Trigonal Cd2SiGeO6 from first principles

Cd2SiGeO6 was modelled from Zn2SnGeO6 (R3; itself made from ZnGeO3 by substitution) by replacing Sn by Si, then replacing Zn by Cd.

Method
VASP relaxed the cell in PBEsol, with PBE PAW potentials (O, Si, Ge_d, Cd), a 520 eV cutoff, Gaussian smearing of 0.02 eV. That geometry also served for the hybrid HSE06@PBE (GPAW). A copy was also relaxed with the machine-learned potential MACE-MPA-0.

Computing times, on virtual CPUs of a shared server
Method | k-points | One run
PBEsol (VASP) | 7×7×7 | not given
HSE06@PBE (GPAW) | 4×4×4 | 8.8 min on 4 CPUs
MACE-MPA-0 | n/a | under 1 s on 1 CPU
One run is the wall time to compute the 10-atom cell from scratch, at fixed geometry with those k-points, plus any analysis of its bands, orbitals and charges, which differs between methods.

Structure
The crystal is trigonal (R-3). Its primitive cell in extended XYZ format, in Å:
10
Lattice="2.5883 1.4943 4.2276 -2.5883 1.4943 4.2276 0 -2.9887 4.2276" pbc="T T T"
O -1.056 1.066 5.302
O 1.451 0.382 5.302
O -0.395 -1.447 5.302
O -1.451 -0.382 7.368
O 0.395 1.447 7.368
O 1.056 -1.066 7.368
Cd 0 0 3.173
Cd 0 0 9.496
Ge 0 0 12.676
Si 0 0 6.335

Cd has 3 O at 2.19 Å; Si has 6 O at 1.82 Å; Ge has 6 O at 1.92 Å.

Properties
Property | Method and value
Band gap (eV) | PBEsol gives 1.83, HSE06@PBE gives 3.58
Formation energy (eV/atom) | PBEsol gives −1.732, MACE-MPA-0 gives −1.728
Volume per atom (Å³) | PBEsol gives 9.81, MACE-MPA-0 gives 10.13
Bulk modulus (GPa) | MACE-MPA-0 gives 202
Harmonic-mean electron mass (m_e) | PBEsol gives 0.224
Harmonic-mean hole mass (m_e) | PBEsol gives 1.84

In PBEsol the gap is direct; the valence edge is mainly O p; the conduction edge is mainly O s, Cd s and Ge s.

Stability
At 0 K, MACE-MPA-0 finds no imaginary vibration in a supercell of 80 atoms.